Relaxed structures: Sr2Zn4GeSi3

In Sr2Zn4GeSi3, a fraction x of the Ge atoms was replaced by Sn. Every composition used one cell of 20 atoms with 2 of these sites, and the atoms and the lattice relaxed.

Sr4Zn8SnGeSi6 (I-42m), relaxed in PBEsol (GPAW):
{"group": "I-42m", "cell": {"a": 6.078, "c": 20.997}, "sites": [["Ge", "2b", 0, 0, 0.5], ["Si", "4c", 0, 0.5, 0], ["Si", "8i", 0.2487, 0.2487, 0.3145], ["Sn", "2a", 0, 0, 0], ["Sr", "8i", 0.2489, 0.2489, 0.1298], ["Zn", "4d", 0, 0.5, 0.25], ["Zn", "4e", 0, 0, 0.2495], ["Zn", "8i", 0.2407, 0.2407, 0.4293]]}

Sr2Zn4SnSi3 (P-4m2), relaxed in r2SCAN (VASP):
{"group": "P-4m2", "cell": {"a": 4.376, "c": 10.648}, "sites": [["Si", "1d", 0, 0, 0.5], ["Si", "2g", 0, 0.5, 0.1266], ["Sn", "1c", 0.5, 0.5, 0.5], ["Sr", "2g", 0, 0.5, 0.7634], ["Zn", "1a", 0, 0, 0], ["Zn", "1b", 0.5, 0.5, 0], ["Zn", "2g", 0, 0.5, 0.3532]]}

Sr2Zn4SnSi3 (P-4m2), relaxed in PBEsol (GPAW):
{"group": "P-4m2", "cell": {"a": 4.335, "c": 10.568}, "sites": [["Si", "1d", 0, 0, 0.5], ["Si", "2g", 0, 0.5, 0.1263], ["Sn", "1c", 0.5, 0.5, 0.5], ["Sr", "2g", 0, 0.5, 0.7636], ["Zn", "1a", 0, 0, 0], ["Zn", "1b", 0.5, 0.5, 0], ["Zn", "2g", 0, 0.5, 0.3532]]}
